Relaxed structures: Nb5Ru

One point defect at a time was put into Nb5Ru: Nb vacancy (site 1 of 3); Nb vacancy (site 3 of 3); Ru vacancy. The perfect cell has 24 atoms. Its lattice was held, and the atoms relaxed.

Nb5Ru (P4/mmm), relaxed in vdW-DF3-opt2 (Quantum ESPRESSO):
{"group": "P4/mmm", "cell": {"a": 3.232, "c": 9.759}, "sites": [["Nb", "1a", 0, 0, 0], ["Nb", "2g", 0, 0, 0.34], ["Nb", "2h", 0.5, 0.5, 0.1693], ["Ru", "1d", 0.5, 0.5, 0.5]]}

A neutral Nb vacancy (site 1 of 3) in Nb5Ru (P4/mmm), 24-atom cell, relaxed in r2SCAN (our DFT code):
{"group": "I4/mmm", "cell": {"a": 6.482, "c": 19.639}, "sites": [["Nb", "2b", 0, 0, 0.5], ["Nb", "4c", 0, 0.5, 0], ["Nb", "4e", 0, 0, 0.173], ["Nb", "4e", 0, 0, 0.3305], ["Nb", "8g", 0, 0.5, 0.169], ["Nb", "16m", 0.2464, 0.2464, 0.083], ["Ru", "8f", 0.25, 0.25, 0.25]]}

A neutral Nb vacancy (site 1 of 3) in Nb5Ru (P4/mmm), 24-atom cell, relaxed in PBEsol (our DFT code):
{"group": "I4/mmm", "cell": {"a": 6.435, "c": 19.431}, "sites": [["Nb", "2b", 0, 0, 0.5], ["Nb", "4c", 0, 0.5, 0], ["Nb", "4e", 0, 0, 0.1727], ["Nb", "4e", 0, 0, 0.3307], ["Nb", "8g", 0, 0.5, 0.169], ["Nb", "16m", 0.2466, 0.2466, 0.0831], ["Ru", "8f", 0.25, 0.25, 0.25]]}

A neutral Nb vacancy (site 1 of 3) in Nb5Ru (P4/mmm), 24-atom cell, relaxed in vdW-DF3-opt2 (Quantum ESPRESSO):
{"group": "I4/mmm", "cell": {"a": 6.463, "c": 19.518}, "sites": [["Nb", "2b", 0, 0, 0.5], ["Nb", "4c", 0, 0.5, 0], ["Nb", "4e", 0, 0, 0.1725], ["Nb", "4e", 0, 0, 0.3308], ["Nb", "8g", 0, 0.5, 0.169], ["Nb", "16m", 0.2466, 0.2466, 0.0831], ["Ru", "8f", 0.25, 0.25, 0.25]]}

A neutral Nb vacancy (site 3 of 3) in Nb5Ru (P4/mmm), 24-atom cell, relaxed in r2SCAN (our DFT code):
{"group": "I4mm", "cell": {"a": 6.482, "c": 19.639}, "sites": [["Nb", "2a", 0, 0, 0.1629], ["Nb", "2a", 0, 0, 0.6655], ["Nb", "2a", 0, 0, 0.8344], ["Nb", "4b", 0, 0.5, 0.1672], ["Nb", "4b", 0, 0.5, 0.3357], ["Nb", "8c", 0.2458, 0.2458, 0.4186], ["Nb", "8c", 0.2475, 0.2475, 0.2512], ["Nb", "8c", 0.25, 0.25, 0.58], ["Ru", "2a", 0, 0, 0.499], ["Ru", "2a", 0, 0, 0.9984], ["Ru", "4b", 0, 0.5, 0]]}

A neutral Nb vacancy (site 3 of 3) in Nb5Ru (P4/mmm), 24-atom cell, relaxed in PBEsol (our DFT code):
{"group": "I4mm", "cell": {"a": 6.435, "c": 19.431}, "sites": [["Nb", "2a", 0, 0, 0.1635], ["Nb", "2a", 0, 0, 0.6655], ["Nb", "2a", 0, 0, 0.8346], ["Nb", "4b", 0, 0.5, 0.1669], ["Nb", "4b", 0, 0.5, 0.3356], ["Nb", "8c", 0.246, 0.246, 0.4186], ["Nb", "8c", 0.2479, 0.2479, 0.251], ["Nb", "8c", 0.25, 0.25, 0.0803], ["Ru", "2a", 0, 0, 0.4989], ["Ru", "2a", 0, 0, 0.9983], ["Ru", "4b", 0, 0.5, 0.5]]}

A neutral Nb vacancy (site 3 of 3) in Nb5Ru (P4/mmm), 24-atom cell, relaxed in vdW-DF3-opt2 (Quantum ESPRESSO):
{"group": "I4mm", "cell": {"a": 6.463, "c": 19.518}, "sites": [["Nb", "2a", 0, 0, 0.1636], ["Nb", "2a", 0, 0, 0.6654], ["Nb", "2a", 0, 0, 0.8345], ["Nb", "4b", 0, 0.5, 0.1669], ["Nb", "4b", 0, 0.5, 0.3356], ["Nb", "8c", 0.246, 0.246, 0.4185], ["Nb", "8c", 0.2478, 0.2478, 0.2511], ["Nb", "8c", 0.25, 0.25, 0.0804], ["Ru", "2a", 0, 0, 0.4986], ["Ru", "2a", 0, 0, 0.9983], ["Ru", "4b", 0, 0.5, 0]]}

A neutral Ru vacancy in Nb5Ru (P4/mmm), 24-atom cell, relaxed in r2SCAN (our DFT code):
{"group": "I4/mmm", "cell": {"a": 6.482, "c": 19.639}, "sites": [["Nb", "4e", 0, 0, 0.1645], ["Nb", "4e", 0, 0, 0.3336], ["Nb", "8f", 0.25, 0.25, 0.25], ["Nb", "8g", 0, 0.5, 0.1643], ["Nb", "16m", 0.2472, 0.2472, 0.4217], ["Ru", "2a", 0, 0, 0], ["Ru", "4c", 0, 0.5, 0]]}

A neutral Ru vacancy in Nb5Ru (P4/mmm), 24-atom cell, relaxed in PBEsol (our DFT code):
{"group": "I4/mmm", "cell": {"a": 6.435, "c": 19.431}, "sites": [["Nb", "4e", 0, 0, 0.1644], ["Nb", "4e", 0, 0, 0.3339], ["Nb", "8f", 0.25, 0.25, 0.25], ["Nb", "8g", 0, 0.5, 0.1644], ["Nb", "16m", 0.2474, 0.2474, 0.4215], ["Ru", "2a", 0, 0, 0], ["Ru", "4c", 0, 0.5, 0]]}

A neutral Ru vacancy in Nb5Ru (P4/mmm), 24-atom cell, relaxed in vdW-DF3-opt2 (Quantum ESPRESSO):
{"group": "I4/mmm", "cell": {"a": 6.463, "c": 19.518}, "sites": [["Nb", "4e", 0, 0, 0.1644], ["Nb", "4e", 0, 0, 0.3342], ["Nb", "8f", 0.25, 0.25, 0.25], ["Nb", "8g", 0, 0.5, 0.1644], ["Nb", "16m", 0.2474, 0.2474, 0.4215], ["Ru", "2a", 0, 0, 0], ["Ru", "4c", 0, 0.5, 0]]}
